Relaxed structures from a DFT study of Si on Hf's site in HfO2 (P21/c)

They can include metastable forms and reference structures, such as a clean host or a free molecule. Learned potentials proposed many of the starting structures, and made any amorphous part.

A periodic cell (Hf23O48Si, charge +1, net moment 1 μB), relaxed in HSE06:
72
Lattice="5.9776 -5.1817 -5.2301 5.9776 5.1817 -5.2301 3.3847 0 10.4407" pbc="T T T"
O 8.554 0.882 -7.096
Hf 10.244 -0.288 -6.769
Hf 7.391 2.295 -6.39
Hf 7.309 -2.824 -6.342
O 8.988 -1.74 -5.984
O 10.849 1.262 -5.433
O 11.292 -1.286 -5.09
O 6.188 -1.229 -5.117
O 6.233 4.616 -4.785
O 8.041 1.719 -4.454
O 7.878 -3.573 -4.387
Hf 9.738 -2.41 -4.116
Hf 4.673 2.844 -4.084
Hf 9.703 2.854 -4.146
Hf 11.952 0.218 -3.753
Hf 6.864 0.214 -3.712
O 8.556 -0.919 -3.414
O 5.554 -3.981 -2.921
O 10.389 1.334 -2.789
O 5.297 1.277 -2.742
O 5.753 -1.383 -2.497
O 10.897 -1.349 -2.51
O 5.75 3.743 -2.432
O 7.629 -4.335 -1.918
O 12.689 0.885 -1.882
O 2.519 0.89 -1.825
O 7.616 0.858 -1.837
Hf 9.333 -0.224 -1.551
Hf 14.406 -0.179 -1.598
Hf 4.218 -0.221 -1.528
Hf 6.449 -2.82 -1.128
Hf 6.444 2.339 -1.079
O 3.018 -1.7 -0.786
O 8.153 -1.729 -0.816
O 8.152 3.455 -0.797
O 4.85 1.245 -0.103
O 9.979 1.246 -0.145
O 5.341 -1.272 0.118
O 10.474 -1.272 0.09
O 7.214 -3.526 0.722
O 7.193 1.681 0.803
O 12.293 1.69 0.771
Hf 8.895 -2.388 1.059
Hf 8.892 2.792 1.089
Hf 6.001 0.203 1.52
Hf 11.117 0.186 1.483
Si 1.135 0.348 1.703
O 7.696 -0.922 1.831
O 12.796 -0.933 1.842
O 2.46 -0.795 1.804
O 7.696 4.29 1.794
O 9.575 -3.861 2.434
O 4.435 1.321 2.5
O 9.581 1.294 2.464
O 4.837 -1.33 2.717
O 10.029 -1.344 2.716
O 10.01 3.827 2.794
O 6.758 0.874 3.404
Hf 3.362 -0.224 3.726
Hf 8.465 -0.218 3.691
Hf 5.561 -2.81 4.131
Hf 5.617 2.381 4.141
O 7.266 -1.707 4.432
O 7.402 3.472 4.463
O 8.931 -3.796 4.891
O 4.048 1.254 5.085
O 9.162 1.359 5.08
O 4.483 -1.271 5.362
O 6.358 1.723 6.026
Hf 8.039 -2.405 6.307
Hf 5.172 0.216 6.738
O 6.838 -0.922 7.049

A periodic cell (Hf23O48Si), relaxed in HSE06:
72
Lattice="5.9776 -5.1817 -5.2301 5.9776 5.1817 -5.2301 3.3847 0 10.4407" pbc="T T T"
O 8.421 0.855 -7
Hf 10.191 -0.223 -6.734
Hf 7.266 -2.793 -6.344
Hf 7.356 2.358 -6.303
O 8.962 -1.721 -5.926
O 10.846 1.236 -5.293
O 6.202 -1.169 -5.095
O 11.296 -1.289 -5.018
O 6.362 4.405 -4.708
O 7.96 -3.664 -4.458
O 8.064 1.74 -4.388
Hf 9.743 -2.383 -4.111
Hf 9.814 2.756 -4.137
Hf 4.695 2.897 -4.023
Hf 6.867 0.233 -3.681
Hf 11.988 0.196 -3.678
O 8.569 -0.912 -3.378
O 5.308 1.288 -2.718
O 10.416 1.319 -2.71
O 5.114 -3.779 -2.622
O 5.818 -1.327 -2.489
O 10.91 -1.336 -2.447
O 5.645 3.732 -2.329
O 7.493 -4.444 -2.11
O 12.744 0.95 -1.857
O 2.52 0.902 -1.812
O 7.625 0.875 -1.786
Hf 4.223 -0.227 -1.521
Hf 9.318 -0.23 -1.504
Hf 14.467 -0.094 -1.473
Hf 6.386 -2.864 -1.16
Hf 6.426 2.348 -1.044
O 8.155 -1.791 -0.846
O 3.065 -1.723 -0.76
O 8.121 3.506 -0.765
O 4.859 1.23 -0.085
O 9.963 1.258 -0.104
O 5.389 -1.299 0.131
O 10.44 -1.259 0.138
O 7.248 -3.609 0.655
O 7.181 1.702 0.833
O 12.28 1.698 0.803
Hf 8.861 -2.39 1.058
Hf 8.873 2.826 1.143
Si 1.408 0.152 1.505
Hf 5.989 0.213 1.543
Hf 11.082 0.219 1.538
O 2.673 -0.852 1.784
O 7.674 -0.925 1.841
O 12.756 -0.9 1.88
O 7.707 4.289 1.897
O 9.584 -3.854 2.42
O 4.413 1.324 2.508
O 9.535 1.343 2.5
O 9.981 -1.325 2.735
O 4.875 -1.325 2.782
O 10.023 3.874 2.86
O 6.771 0.943 3.397
Hf 3.366 -0.214 3.749
Hf 8.45 -0.198 3.735
Hf 5.571 -2.798 4.188
Hf 5.642 2.413 4.186
O 7.186 -1.59 4.487
O 7.4 3.561 4.54
O 8.962 -3.643 4.899
O 4.062 1.263 5.075
O 9.143 1.394 5.127
O 4.447 -1.25 5.407
O 6.37 1.747 6.049
Hf 8.056 -2.412 6.332
Hf 5.195 0.235 6.759
O 6.844 -0.905 7.086

A periodic cell (Hf23O48Si, charge -1, net moment 1 μB), relaxed in HSE06:
72
Lattice="5.9776 -5.1817 -5.2301 5.9776 5.1817 -5.2301 3.3847 0 10.4407" pbc="T T T"
O 8.418 0.827 -7.017
Hf 10.198 -0.217 -6.791
Hf 7.263 -2.83 -6.332
Hf 7.266 2.401 -6.315
O 8.99 -1.735 -5.989
O 10.822 1.249 -5.284
O 6.156 3.832 -5.25
O 6.225 -1.276 -5.106
O 11.334 -1.26 -5.092
O 8.046 -3.529 -4.406
O 8.02 1.758 -4.396
Hf 9.785 -2.346 -4.152
Hf 9.752 2.777 -4.162
Hf 6.852 0.208 -3.72
Hf 11.985 0.21 -3.691
O 8.585 -0.879 -3.422
O 5.302 1.293 -2.755
O 10.403 1.334 -2.724
O 5.156 -3.752 -2.585
O 5.83 -1.314 -2.505
O 10.886 -1.328 -2.499
O 5.672 3.751 -2.438
O 7.656 -4.275 -1.944
O 12.738 0.897 -1.856
O 2.507 0.863 -1.815
O 7.617 0.878 -1.821
Hf 4.219 -0.228 -1.552
Hf 9.309 -0.222 -1.53
Hf 14.485 -0.216 -1.519
Hf 6.374 -2.81 -1.106
Hf 6.419 2.37 -1.12
O 3.05 -1.739 -0.805
O 8.134 -1.734 -0.825
O 8.15 3.494 -0.831
O 4.871 1.248 -0.131
O 9.971 1.255 -0.127
O 5.357 -1.277 0.103
O 10.43 -1.263 0.117
O 7.207 -3.535 0.718
O 7.182 1.713 0.786
O 12.281 1.698 0.787
Hf 8.881 -2.389 1.059
Hf 8.894 2.811 1.073
Hf 6.007 0.225 1.507
Hf 11.1 0.213 1.535
Si 1.447 0.378 1.695
O 7.689 -0.91 1.802
O 12.788 -0.885 1.808
O 2.658 -0.763 1.775
O 7.712 4.281 1.82
O 9.586 -3.867 2.424
O 4.444 1.336 2.48
O 9.514 1.338 2.479
O 9.995 -1.355 2.723
O 4.902 -1.343 2.722
O 10.061 3.846 2.663
O 6.75 0.888 3.385
Hf 3.429 -0.23 3.737
Hf 8.451 -0.235 3.707
Hf 5.588 -2.83 4.141
Hf 5.594 2.392 4.142
O 7.237 -1.673 4.436
O 7.208 3.547 4.44
O 9.016 -3.804 4.942
O 4.02 1.25 5.082
O 9.113 1.216 5.096
O 4.494 -1.257 5.321
O 6.346 1.716 6.002
Hf 8.077 -2.461 6.309
Hf 8.083 2.87 6.301
Hf 5.192 0.21 6.733
O 6.881 -0.906 7.031

A periodic cell (Hf23O48Si, charge -2), relaxed in HSE06:
72
Lattice="5.9776 -5.1817 -5.2301 5.9776 5.1817 -5.2301 3.3847 0 10.4407" pbc="T T T"
O 8.4 0.791 -7.005
Hf 10.2 -0.225 -6.777
Hf 7.291 -2.852 -6.31
Hf 7.273 2.38 -6.323
O 8.996 -1.725 -5.995
O 10.837 1.225 -5.257
O 6.098 3.752 -5.326
O 6.238 -1.296 -5.102
O 11.348 -1.271 -5.083
O 8.097 -3.5 -4.421
O 8.014 1.767 -4.388
Hf 9.779 -2.36 -4.152
Hf 9.757 2.792 -4.151
Hf 6.861 0.191 -3.722
Hf 11.973 0.207 -3.683
O 8.605 -0.867 -3.42
O 5.307 1.258 -2.759
O 10.395 1.341 -2.71
O 5.072 -3.713 -2.52
O 5.858 -1.33 -2.506
O 10.886 -1.325 -2.486
O 5.609 3.686 -2.407
O 7.683 -4.253 -1.913
O 2.526 0.845 -1.824
O 7.619 0.869 -1.819
O 12.727 0.89 -1.85
Hf 4.235 -0.255 -1.553
Hf 9.311 -0.227 -1.522
Hf 14.476 -0.227 -1.535
Hf 6.397 -2.843 -1.103
Hf 6.417 2.349 -1.108
O 3.048 -1.751 -0.806
O 8.139 -1.725 -0.809
O 8.148 3.481 -0.839
O 4.88 1.231 -0.129
O 9.973 1.25 -0.119
O 5.362 -1.284 0.103
O 10.434 -1.268 0.125
O 7.209 -3.532 0.748
O 7.19 1.7 0.795
O 12.281 1.695 0.796
Hf 8.893 -2.402 1.067
Hf 8.897 2.805 1.065
Hf 6.014 0.206 1.518
Hf 11.103 0.203 1.539
Si 1.34 0.32 1.625
O 7.706 -0.914 1.807
O 12.792 -0.883 1.8
O 2.756 -0.741 1.78
O 7.712 4.273 1.816
O 9.603 -3.888 2.414
O 4.477 1.345 2.484
O 9.513 1.334 2.479
O 10.077 3.836 2.642
O 10.002 -1.374 2.726
O 4.959 -1.345 2.733
O 6.772 0.886 3.392
Hf 8.462 -0.255 3.713
Hf 3.399 -0.218 3.708
Hf 5.588 -2.825 4.143
Hf 5.594 2.381 4.139
O 7.24 -1.676 4.447
O 7.168 3.567 4.449
O 8.987 -3.79 4.892
O 9.121 1.181 5.101
O 4.031 1.251 5.084
O 4.488 -1.262 5.313
O 6.354 1.7 6.002
Hf 8.092 -2.48 6.319
Hf 8.068 2.851 6.301
Hf 5.196 0.191 6.724
O 6.893 -0.923 7.028

A periodic cell (Hf23O48Si, charge +1, net moment 1 μB), relaxed in HSE06:
72
Lattice="5.9776 -5.1817 -5.2301 5.9776 5.1817 -5.2301 3.3847 0 10.4407" pbc="T T T"
O 8.45 0.829 -7.012
Hf 10.237 -0.22 -6.764
Hf 7.33 -2.76 -6.345
Hf 7.384 2.311 -6.331
O 8.997 -1.718 -5.954
O 10.838 1.252 -5.298
O 11.315 -1.271 -5.051
O 6.195 -1.214 -5.085
O 6.317 4.66 -4.705
O 7.956 -3.565 -4.427
O 8.038 1.766 -4.391
Hf 9.774 -2.361 -4.107
Hf 9.791 2.769 -4.135
Hf 4.626 -2.365 -4.045
Hf 4.646 2.84 -4.023
Hf 6.866 0.228 -3.683
Hf 11.972 0.21 -3.701
O 8.58 -0.891 -3.397
O 5.29 1.27 -2.716
O 10.417 1.324 -2.716
O 5.148 -3.773 -2.633
O 5.799 -1.31 -2.473
O 10.916 -1.339 -2.463
O 5.674 3.718 -2.382
O 7.519 -4.399 -2.063
O 12.738 0.926 -1.857
O 2.508 0.905 -1.793
O 7.621 0.873 -1.798
Hf 14.421 -0.171 -1.556
Hf 4.219 -0.211 -1.497
Hf 9.318 -0.229 -1.515
Hf 6.385 -2.834 -1.136
Hf 6.43 2.349 -1.058
O 8.15 -1.771 -0.835
O 3.055 -1.726 -0.771
O 8.136 3.488 -0.782
O 4.856 1.245 -0.077
O 9.966 1.248 -0.112
O 5.375 -1.285 0.139
O 10.45 -1.27 0.125
O 7.239 -3.585 0.675
O 7.182 1.695 0.832
O 12.269 1.709 0.816
Hf 8.863 -2.386 1.062
Hf 8.881 2.796 1.121
Hf 11.092 0.201 1.523
Hf 5.993 0.211 1.551
Si 1.427 0.258 1.557
O 2.657 -0.806 1.768
O 7.682 -0.923 1.85
O 12.771 -0.906 1.861
O 7.705 4.282 1.855
O 9.559 -3.845 2.463
O 4.422 1.336 2.522
O 9.546 1.32 2.494
O 10.004 -1.33 2.737
O 4.87 -1.329 2.78
O 10.019 3.847 2.851
O 6.759 0.898 3.43
Hf 8.461 -0.209 3.73
Hf 3.374 -0.221 3.758
Hf 5.564 -2.809 4.181
Hf 5.617 2.393 4.174
O 7.26 -1.69 4.471
O 7.411 3.505 4.522
O 8.951 -3.749 4.956
O 4.047 1.254 5.095
O 9.151 1.379 5.121
O 4.463 -1.256 5.403
O 6.34 1.739 6.067
Hf 5.154 0.228 6.779
O 6.822 -0.888 7.092

A periodic cell (Hf23O48Si, charge +4), relaxed in DD-RSH-CAM:
72
Lattice="5.9776 -5.1817 -5.2301 5.9776 5.1817 -5.2301 3.3847 0 10.4407" pbc="T T T"
O 8.634 0.978 -7.084
Hf 10.226 -0.248 -6.742
Hf 7.3 -2.748 -6.383
Hf 7.4 2.405 -6.353
O 8.985 -1.7 -5.978
O 10.907 1.279 -5.405
O 11.281 -1.347 -5.164
O 6.186 -1.18 -5.163
O 6.145 4.289 -4.994
O 7.918 -3.693 -4.402
O 8.077 1.764 -4.42
Hf 9.876 2.626 -4.24
Si 6.588 -4.657 -4.12
Hf 9.702 -2.465 -4.139
Hf 11.989 0.037 -3.749
Hf 6.892 0.242 -3.719
O 8.549 -0.948 -3.425
O 5.602 -3.89 -2.936
O 7.325 4.704 -2.885
O 10.462 1.22 -2.797
O 5.343 1.436 -2.716
O 10.909 -1.406 -2.573
O 5.726 -1.28 -2.56
O 6.198 3.928 -2.445
O 12.787 0.964 -2.003
O 2.531 0.967 -1.861
O 7.635 0.796 -1.832
Hf 9.361 -0.236 -1.575
Hf 14.437 -0.169 -1.597
Hf 4.175 -0.152 -1.537
Hf 6.418 -2.63 -1.189
Hf 6.525 2.28 -1.034
O 8.205 -1.793 -0.848
O 8.23 3.351 -0.811
O 7.454 -4.4 -0.652
O 3.016 -1.569 -0.624
O 10.055 1.24 -0.163
O 4.874 1.2 -0.065
O 5.442 -1.336 0.073
O 10.51 -1.257 0.083
O 7.365 -3.685 0.586
O 12.374 1.659 0.67
O 7.232 1.615 0.791
Hf 9.015 -2.321 1.064
Hf 8.943 2.74 1.084
Hf 5.981 0.174 1.526
Hf 11.212 0.22 1.482
O 7.663 -1.01 1.825
O 7.734 4.232 1.79
O 12.96 -0.911 1.89
O 9.582 -3.812 2.457
O 4.322 1.245 2.531
O 9.663 1.297 2.455
O 4.598 -1.363 2.611
O 10.068 -1.295 2.672
O 10.033 3.857 2.755
O 6.752 0.881 3.33
Hf 8.477 -0.184 3.645
Hf 3.334 -0.211 3.871
Hf 5.586 -2.828 4.08
Hf 5.616 2.356 4.111
O 7.226 -1.623 4.425
O 7.312 3.501 4.398
O 9.116 -3.802 5.037
O 9.197 1.375 5.042
O 4.069 1.263 5.128
O 4.485 -1.236 5.314
O 6.393 1.698 5.959
Hf 7.999 -2.293 6.23
Hf 8.07 2.813 6.216
Hf 5.17 0.236 6.745
O 6.789 -0.926 7.103

A periodic cell (Hf23O48Si, charge +3, net moment 1 μB), relaxed in DD-RSH-CAM:
72
Lattice="5.9776 -5.1817 -5.2301 5.9776 5.1817 -5.2301 3.3847 0 10.4407" pbc="T T T"
O 8.606 1.009 -7.115
Hf 10.224 -0.31 -6.762
Hf 7.386 2.402 -6.346
O 8.975 -1.7 -5.969
O 10.898 1.279 -5.402
O 6.185 -1.197 -5.166
O 11.273 -1.337 -5.086
O 6.208 4.277 -4.923
O 7.932 -3.607 -4.456
O 8.082 1.752 -4.414
Hf 9.869 2.642 -4.235
Si 6.681 -4.672 -4.111
Hf 9.727 -2.444 -4.131
Hf 4.697 2.841 -4.094
Hf 11.982 0.049 -3.732
Hf 6.894 0.221 -3.738
O 8.563 -0.952 -3.408
O 5.705 -3.967 -2.92
O 5.328 1.245 -2.769
O 10.461 1.232 -2.789
O 5.724 -1.366 -2.57
O 10.92 -1.382 -2.522
O 5.655 3.683 -2.39
O 12.8 0.972 -1.988
O 2.536 0.947 -1.86
O 7.62 0.807 -1.843
Hf 4.191 -0.184 -1.554
Hf 9.341 -0.227 -1.566
Hf 14.443 -0.18 -1.57
Hf 6.417 -2.67 -1.176
Hf 6.45 2.309 -1.103
O 8.182 3.391 -0.876
O 8.191 -1.797 -0.844
O 7.464 -4.419 -0.626
O 3.015 -1.586 -0.629
O 10.034 1.266 -0.174
O 4.859 1.203 -0.094
O 5.439 -1.329 0.064
O 10.482 -1.237 0.09
O 7.368 -3.683 0.606
O 12.376 1.659 0.655
O 7.202 1.653 0.778
Hf 9.013 -2.315 1.068
Hf 8.901 2.755 1.053
Hf 5.993 0.198 1.51
Hf 11.176 0.252 1.487
O 7.663 -0.989 1.816
O 7.728 4.24 1.809
O 12.807 -0.903 1.852
O 1.934 -0.263 2.121
O 9.604 1.327 2.447
O 9.588 -3.805 2.453
O 4.353 1.265 2.517
O 4.667 -1.364 2.623
O 10.039 -1.278 2.681
O 10.029 3.872 2.773
O 6.752 0.896 3.336
Hf 8.476 -0.161 3.659
Hf 3.37 -0.194 3.84
Hf 10.691 -2.746 4.04
Hf 5.586 -2.82 4.076
Hf 5.655 2.384 4.152
O 7.232 -1.619 4.43
O 7.346 3.519 4.455
O 9.139 -3.823 5.039
O 4.083 1.278 5.121
O 9.198 1.373 5.054
O 4.473 -1.241 5.317
O 6.392 1.701 5.995
Hf 8.01 -2.32 6.222
Hf 5.173 0.233 6.745
O 6.78 -0.961 7.095

A periodic cell (Hf23O48Si, charge +2), relaxed in DD-RSH-CAM:
72
Lattice="5.9776 -5.1817 -5.2301 5.9776 5.1817 -5.2301 3.3847 0 10.4407" pbc="T T T"
O 8.556 0.923 -7.089
Hf 10.205 -0.297 -6.758
Hf 7.329 -2.77 -6.323
Hf 7.354 2.34 -6.333
O 9.012 -1.693 -5.956
O 10.91 1.259 -5.405
O 6.176 -1.252 -5.122
O 11.339 -1.261 -5.05
O 6.298 3.88 -4.998
O 8.098 1.715 -4.421
O 7.977 -3.319 -4.348
Hf 9.878 2.63 -4.269
Hf 9.815 -2.345 -4.084
O 7.231 4.487 -4.137
Hf 4.646 2.756 -4.028
Si 6.863 -4.319 -3.699
Hf 6.9 0.193 -3.699
Hf 12.072 0.169 -3.697
O 8.635 -0.858 -3.385
O 5.484 -3.856 -2.854
O 10.522 1.305 -2.758
O 5.333 1.213 -2.731
O 5.79 -1.366 -2.508
O 10.951 -1.334 -2.464
O 5.582 3.645 -2.363
O 7.664 -4.347 -2.149
O 2.544 0.91 -1.787
O 7.655 0.879 -1.824
O 12.807 0.928 -1.842
Hf 4.244 -0.219 -1.508
Hf 9.359 -0.211 -1.526
Hf 14.473 -0.179 -1.502
Hf 6.512 -2.783 -1.117
Hf 6.462 2.346 -1.071
O 8.202 -1.741 -0.81
O 8.133 3.537 -0.809
O 3.061 -1.695 -0.722
O 4.878 1.239 -0.077
O 10.006 1.278 -0.145
O 5.431 -1.305 0.096
O 10.47 -1.258 0.128
O 7.289 -3.588 0.665
O 12.32 1.687 0.72
O 7.21 1.695 0.812
Hf 8.911 -2.369 1.099
Hf 8.913 2.793 1.09
Hf 6.003 0.224 1.525
Hf 11.144 0.21 1.512
O 7.661 -0.946 1.845
O 12.799 -0.912 1.833
O 7.765 4.275 1.873
O 9.574 -3.835 2.526
O 4.435 1.338 2.529
O 9.581 1.324 2.479
O 4.545 -1.294 2.603
O 10.022 -1.314 2.727
O 10.049 3.852 2.78
O 6.744 0.875 3.397
Hf 8.47 -0.195 3.693
Hf 3.358 -0.113 3.819
Hf 5.566 -2.807 4.13
Hf 5.648 2.401 4.175
O 7.243 -1.67 4.436
O 7.406 3.465 4.494
O 4.049 1.27 5.146
O 9.182 1.269 5.1
O 9.263 -3.965 5.201
O 4.494 -1.249 5.347
O 6.339 1.689 6.04
Hf 7.99 -2.329 6.278
Hf 5.157 0.209 6.802
O 6.827 -0.918 7.096

A periodic cell (Hf23O48Si, charge +1, net moment 1 μB), relaxed in DD-RSH-CAM:
72
Lattice="5.9776 -5.1817 -5.2301 5.9776 5.1817 -5.2301 3.3847 0 10.4407" pbc="T T T"
O 8.564 0.908 -7.111
Hf 10.234 -0.282 -6.762
Hf 7.346 -2.801 -6.365
Hf 7.394 2.315 -6.379
O 8.982 -1.715 -5.951
O 10.879 1.261 -5.455
O 11.274 -1.29 -5.061
O 6.175 -1.201 -5.095
O 6.199 4.522 -4.81
O 8.075 1.686 -4.474
O 7.839 -3.623 -4.444
Hf 9.734 -2.412 -4.104
Hf 4.704 2.873 -4.087
Hf 9.708 2.855 -4.145
Hf 6.88 0.224 -3.711
Hf 11.972 0.213 -3.742
O 8.538 -0.953 -3.379
O 5.553 -3.995 -2.989
O 5.319 1.276 -2.754
O 10.418 1.329 -2.798
O 5.731 -1.386 -2.478
O 10.882 -1.353 -2.492
O 5.73 3.745 -2.397
O 7.617 -4.335 -1.977
O 2.539 0.921 -1.852
O 12.727 0.898 -1.891
O 7.638 0.881 -1.848
Hf 14.419 -0.217 -1.572
Hf 4.219 -0.212 -1.518
Hf 9.333 -0.229 -1.542
Hf 6.464 -2.834 -1.145
Hf 6.449 2.337 -1.072
O 3.018 -1.679 -0.767
O 8.142 -1.717 -0.792
O 8.134 3.479 -0.768
O 10.005 1.249 -0.159
O 4.861 1.251 -0.111
O 5.337 -1.274 0.133
O 10.457 -1.275 0.11
O 7.233 -3.554 0.697
O 7.207 1.663 0.789
O 12.313 1.677 0.756
Hf 8.885 -2.386 1.069
Hf 8.894 2.792 1.088
Hf 6.007 0.2 1.52
Hf 11.131 0.194 1.486
Si 1.102 0.296 1.655
O 2.443 -0.819 1.809
O 7.69 4.255 1.835
O 12.781 -0.955 1.873
O 7.687 -0.936 1.854
O 9.583 -3.863 2.441
O 4.438 1.308 2.485
O 9.591 1.291 2.457
O 4.821 -1.333 2.731
O 10.021 -1.339 2.73
O 10.002 3.821 2.796
O 6.766 0.891 3.389
Hf 3.34 -0.221 3.714
Hf 8.468 -0.205 3.699
Hf 5.572 -2.815 4.128
Hf 5.615 2.378 4.152
O 7.269 -1.694 4.455
O 7.364 3.489 4.481
O 8.891 -3.694 4.837
O 4.048 1.255 5.072
O 9.173 1.381 5.069
O 4.474 -1.267 5.367
O 6.374 1.711 6.008
Hf 8.019 -2.368 6.329
Hf 5.174 0.232 6.729
O 6.814 -0.921 7.08

A periodic cell (Hf23O48Si), relaxed in DD-RSH-CAM:
72
Lattice="5.9776 -5.1817 -5.2301 5.9776 5.1817 -5.2301 3.3847 0 10.4407" pbc="T T T"
O 8.427 0.862 -7.013
Hf 10.186 -0.219 -6.735
Hf 7.269 -2.79 -6.344
Hf 7.364 2.357 -6.308
O 8.956 -1.716 -5.914
O 10.854 1.238 -5.294
O 6.191 -1.168 -5.091
O 11.287 -1.29 -5.012
O 6.36 4.406 -4.698
O 7.968 -3.678 -4.468
O 8.071 1.728 -4.403
Hf 9.742 -2.385 -4.111
Hf 9.808 2.754 -4.139
Hf 4.691 2.896 -4.019
Hf 6.871 0.229 -3.68
Hf 11.993 0.194 -3.678
O 8.564 -0.922 -3.366
O 5.319 1.285 -2.72
O 10.426 1.318 -2.715
O 5.118 -3.774 -2.619
O 5.807 -1.325 -2.486
O 10.903 -1.335 -2.442
O 5.63 3.725 -2.32
O 7.497 -4.438 -2.123
O 12.75 0.959 -1.868
O 2.525 0.911 -1.823
O 7.631 0.884 -1.798
Hf 4.218 -0.224 -1.522
Hf 9.315 -0.228 -1.505
Hf 14.463 -0.089 -1.473
Hf 6.387 -2.861 -1.16
Hf 6.43 2.35 -1.042
O 8.148 -1.781 -0.833
O 3.06 -1.715 -0.751
O 8.116 3.514 -0.755
O 4.869 1.23 -0.087
O 9.974 1.259 -0.108
O 5.377 -1.3 0.135
O 10.431 -1.26 0.141
O 7.253 -3.615 0.645
O 7.187 1.693 0.822
O 12.286 1.69 0.789
Hf 8.857 -2.392 1.058
Hf 8.869 2.825 1.143
Si 1.412 0.15 1.506
Hf 5.994 0.211 1.544
Hf 11.087 0.216 1.538
O 2.664 -0.856 1.791
O 7.669 -0.932 1.851
O 12.751 -0.908 1.892
O 7.703 4.282 1.908
O 9.593 -3.855 2.417
O 4.422 1.321 2.504
O 9.544 1.341 2.495
O 9.973 -1.323 2.739
O 4.864 -1.324 2.784
O 10.014 3.875 2.865
O 6.777 0.95 3.387
Hf 3.361 -0.212 3.747
Hf 8.446 -0.197 3.734
Hf 5.576 -2.795 4.187
Hf 5.647 2.414 4.187
O 7.182 -1.584 4.496
O 7.399 3.569 4.552
O 8.969 -3.639 4.893
O 4.07 1.264 5.069
O 9.154 1.398 5.124
O 4.437 -1.251 5.409
O 6.376 1.74 6.038
Hf 8.051 -2.414 6.33
Hf 5.199 0.234 6.759
O 6.838 -0.912 7.097

A periodic cell (Hf23O48Si, charge -1, net moment 1 μB), relaxed in DD-RSH-CAM:
72
Lattice="5.9776 -5.1817 -5.2301 5.9776 5.1817 -5.2301 3.3847 0 10.4407" pbc="T T T"
O 8.423 0.836 -7.03
Hf 10.195 -0.213 -6.793
Hf 7.266 -2.827 -6.331
Hf 7.27 2.402 -6.315
O 8.985 -1.726 -5.977
O 10.832 1.252 -5.285
O 6.143 3.819 -5.258
O 6.216 -1.277 -5.102
O 11.324 -1.26 -5.088
O 8.056 -3.538 -4.415
O 8.027 1.748 -4.409
Hf 9.783 -2.347 -4.151
Hf 9.748 2.776 -4.164
Hf 6.856 0.205 -3.719
Hf 11.989 0.209 -3.69
O 8.58 -0.888 -3.41
O 5.311 1.289 -2.757
O 10.413 1.334 -2.728
O 5.163 -3.748 -2.582
O 5.82 -1.311 -2.501
O 10.877 -1.326 -2.496
O 5.656 3.743 -2.429
O 7.665 -4.264 -1.956
O 12.743 0.907 -1.868
O 2.513 0.872 -1.826
O 7.623 0.887 -1.833
Hf 4.215 -0.225 -1.552
Hf 9.306 -0.219 -1.531
Hf 14.479 -0.215 -1.518
Hf 6.377 -2.806 -1.106
Hf 6.422 2.371 -1.118
O 3.045 -1.73 -0.794
O 8.128 -1.724 -0.813
O 8.145 3.503 -0.82
O 4.881 1.249 -0.132
O 9.981 1.258 -0.13
O 5.348 -1.277 0.105
O 10.419 -1.265 0.12
O 7.213 -3.543 0.706
O 7.189 1.704 0.774
O 12.287 1.689 0.775
Hf 8.877 -2.392 1.059
Hf 8.89 2.808 1.073
Hf 6.012 0.222 1.508
Hf 11.105 0.21 1.534
Si 1.461 0.38 1.696
O 7.683 -0.918 1.813
O 12.782 -0.894 1.819
O 2.656 -0.764 1.786
O 7.707 4.272 1.831
O 9.595 -3.867 2.421
O 4.455 1.334 2.477
O 9.524 1.335 2.474
O 9.986 -1.354 2.726
O 4.893 -1.341 2.727
O 10.051 3.847 2.665
O 6.756 0.896 3.374
Hf 3.426 -0.228 3.738
Hf 8.447 -0.233 3.707
Hf 5.593 -2.827 4.142
Hf 5.598 2.394 4.142
O 7.232 -1.664 4.448
O 7.199 3.554 4.45
O 9.021 -3.797 4.934
O 9.124 1.213 5.091
O 4.03 1.251 5.079
O 4.484 -1.258 5.324
O 6.351 1.705 5.989
Hf 8.072 -2.463 6.309
Hf 8.078 2.867 6.299
Hf 5.194 0.207 6.735
O 6.874 -0.914 7.044

A periodic cell (Hf23O48Si, charge -2), relaxed in DD-RSH-CAM:
72
Lattice="5.9776 -5.1817 -5.2301 5.9776 5.1817 -5.2301 3.3847 0 10.4407" pbc="T T T"
O 8.403 0.798 -7.019
Hf 10.195 -0.221 -6.78
Hf 7.291 -2.852 -6.309
Hf 7.272 2.381 -6.324
O 8.987 -1.714 -5.976
O 10.848 1.229 -5.255
O 6.23 -1.301 -5.095
O 11.341 -1.272 -5.076
O 8.111 -3.513 -4.427
O 8.024 1.757 -4.401
Hf 9.755 2.792 -4.153
Hf 9.783 -2.358 -4.149
Hf 6.862 0.189 -3.72
Hf 11.976 0.205 -3.685
O 8.597 -0.879 -3.405
O 5.314 1.25 -2.762
O 10.405 1.34 -2.714
O 5.069 -3.704 -2.509
O 5.848 -1.326 -2.502
O 10.878 -1.321 -2.482
O 5.577 3.665 -2.391
O 7.699 -4.237 -1.938
O 12.735 0.904 -1.867
O 2.532 0.857 -1.836
O 7.627 0.88 -1.832
Hf 4.232 -0.252 -1.553
Hf 9.308 -0.224 -1.521
Hf 14.473 -0.228 -1.533
Hf 6.399 -2.841 -1.107
Hf 6.416 2.347 -1.106
O 3.042 -1.744 -0.796
O 8.131 -1.714 -0.795
O 8.139 3.493 -0.827
O 4.89 1.231 -0.131
O 9.982 1.253 -0.125
O 5.355 -1.287 0.106
O 10.421 -1.27 0.128
O 7.22 -3.546 0.729
O 7.2 1.69 0.783
O 12.287 1.682 0.782
Hf 8.891 -2.404 1.067
Hf 8.896 2.805 1.065
Hf 6.017 0.207 1.52
Hf 11.105 0.2 1.535
Si 1.378 0.331 1.627
O 7.697 -0.927 1.821
O 12.783 -0.89 1.81
O 2.761 -0.732 1.787
O 7.705 4.262 1.831
O 9.611 -3.889 2.409
O 4.49 1.346 2.484
O 9.522 1.331 2.473
O 10.068 3.839 2.642
O 9.994 -1.372 2.731
O 4.951 -1.343 2.738
O 6.782 0.895 3.381
Hf 8.459 -0.256 3.716
Hf 3.399 -0.214 3.71
Hf 5.592 -2.822 4.144
Hf 5.597 2.383 4.138
O 7.232 -1.665 4.461
O 7.151 3.583 4.464
O 8.987 -3.779 4.879
O 9.135 1.172 5.097
O 4.04 1.253 5.081
O 9.463 3.727 5.098
O 4.478 -1.263 5.315
O 6.361 1.689 5.987
Hf 8.086 -2.485 6.318
Hf 8.063 2.849 6.302
Hf 5.197 0.188 6.726
O 6.884 -0.934 7.043
